Relaxed structures: MgTe

The amount of Ge in MgTe was varied, by putting it in place of one Te atom in cells of 72, 48 and 32 atoms. In each cell the atoms and the lattice relaxed.

Ge substituting for Te in MgTe (P63/mmc), 2.78% Ge, spin-polarized, relaxed in r2SCAN:
{"group": "P-6m2", "cell": {"a": 12.628, "c": 13.683}, "sites": [["Ge", "1a", 0, 0, 0], ["Mg", "6n", 0.2183, 0.1092, 0.1198], ["Mg", "6n", 0.2218, 0.1109, 0.3739], ["Mg", "6n", 0.2223, 0.4447, 0.3753], ["Mg", "6n", 0.2225, 0.445, 0.1254], ["Mg", "6n", 0.5558, 0.1117, 0.1257], ["Mg", "6n", 0.5559, 0.1118, 0.3747], ["Te", "1b", 0, 0, 0.5], ["Te", "1c", "1/3", "2/3", 0], ["Te", "1d", "1/3", "2/3", 0.5], ["Te", "1e", "2/3", "1/3", 0], ["Te", "1f", "2/3", "1/3", 0.5], ["Te", "6l", 0.0012, 0.3356, 0], ["Te", "6m", 0, 0.3327, 0.5], ["Te", "6n", 0.1104, 0.2208, 0.2475], ["Te", "6n", 0.1112, 0.5556, 0.2508], ["Te", "6n", 0.4433, 0.2217, 0.2494]]}

Ge substituting for Te in MgTe (P63/mmc), 2.78% Ge, spin-polarized, relaxed in PBEsol:
{"group": "P-6m2", "cell": {"a": 12.513, "c": 13.631}, "sites": [["Ge", "1a", 0, 0, 0], ["Mg", "6n", 0.2118, 0.1059, 0.1227], ["Mg", "6n", 0.2224, 0.4447, 0.1254], ["Mg", "6n", 0.2225, 0.4451, 0.3757], ["Mg", "6n", 0.2226, 0.1113, 0.375], ["Mg", "6n", 0.5557, 0.1113, 0.1255], ["Mg", "6n", 0.5563, 0.1126, 0.3741], ["Te", "1b", 0, 0, 0.5], ["Te", "1c", "1/3", "2/3", 0], ["Te", "1d", "1/3", "2/3", 0.5], ["Te", "1e", "2/3", "1/3", 0], ["Te", "1f", "2/3", "1/3", 0.5], ["Te", "6l", 0.0012, 0.3329, 0], ["Te", "6m", 0.3339, 0.0003, 0.5], ["Te", "6n", 0.1111, 0.5556, 0.2503], ["Te", "6n", 0.1114, 0.2228, 0.2514], ["Te", "6n", 0.4425, 0.2212, 0.2483]]}

Ge substituting for Te in MgTe (P63/mmc), 4.17% Ge, spin-polarized, relaxed in r2SCAN:
{"group": "R32", "cell": {"a": 14.495, "c": 20.728}, "sites": [["Ge", "3a", 0, 0, 0], ["Mg", "18f", 0.0002, 0.842, 0.9147], ["Mg", "18f", 0.0006, 0.8317, 0.5826], ["Mg", "18f", 0.0008, 0.3354, 0.7497], ["Mg", "18f", 0.0009, 0.8324, 0.7489], ["Te", "6c", 0, 0, 0.3349], ["Te", "9d", 0, 0.5004, 0], ["Te", "9e", 0, 0.1672, 0.5], ["Te", "9e", 0, 0.665, 0.5], ["Te", "18f", 0.0001, 0.1675, 0.8302], ["Te", "18f", 0.006, 0.5027, 0.6671]]}

Ge substituting for Te in MgTe (P63/mmc), 4.17% Ge, spin-polarized, relaxed in PBEsol:
{"group": "R32", "cell": {"a": 14.385, "c": 20.59}, "sites": [["Ge", "3b", 0, 0, 0.5], ["Mg", "18f", 0.0003, 0.8429, 0.4151], ["Mg", "18f", 0.0007, 0.8313, 0.0825], ["Mg", "18f", 0.0009, 0.8325, 0.2489], ["Mg", "18f", 0.0009, 0.3358, 0.2497], ["Te", "6c", 0, 0, 0.165], ["Te", "9d", 0, 0.1671, 0], ["Te", "9d", 0, 0.6644, 0], ["Te", "9e", 0, 0.5002, 0.5], ["Te", "18f", 0.0001, 0.1678, 0.6701], ["Te", "18f", 0.0061, 0.5029, 0.167]]}

Ge substituting for Te in MgTe (P63/mmc), 6.25% Ge, spin-polarized, relaxed in r2SCAN:
{"group": "Fmm2", "cell": {"a": 13.853, "b": 16.695, "c": 14.45}, "sites": [["Ge", "4a", 0, 0, 0.1676], ["Mg", "8d", 0.1243, 0, 0.4987], ["Mg", "8d", 0.1269, 0, 0.0105], ["Mg", "16e", 0.1241, 0.1257, 0.751], ["Mg", "16e", 0.1248, 0.2494, 0.998], ["Mg", "16e", 0.1279, 0.1189, 0.2464], ["Te", "4a", 0, 0, 0.6668], ["Te", "8b", 0.25, 0.25, 0.3323], ["Te", "8c", 0, 0.123, 0.4122], ["Te", "8c", 0, 0.1239, 0.9211], ["Te", "8c", 0, 0.2468, 0.166], ["Te", "8d", 0.2451, 0, 0.8355], ["Te", "16e", 0.2459, 0.1259, 0.5828]]}

Ge substituting for Te in MgTe (P63/mmc), 6.25% Ge, spin-polarized, relaxed in PBEsol:
{"group": "Fmm2", "cell": {"a": 13.767, "b": 16.554, "c": 14.348}, "sites": [["Ge", "4a", 0, 0, 0.1689], ["Mg", "8d", 0.1247, 0, 0.4984], ["Mg", "8d", 0.1256, 0, 0.012], ["Mg", "16e", 0.124, 0.1259, 0.7508], ["Mg", "16e", 0.1249, 0.2491, 0.9977], ["Mg", "16e", 0.1277, 0.118, 0.2464], ["Te", "4a", 0, 0, 0.6662], ["Te", "8b", 0.25, 0.25, 0.3318], ["Te", "8c", 0, 0.1231, 0.4122], ["Te", "8c", 0, 0.1238, 0.9207], ["Te", "8c", 0, 0.2464, 0.1658], ["Te", "8d", 0.2437, 0, 0.8364], ["Te", "16e", 0.2457, 0.1261, 0.5827]]}
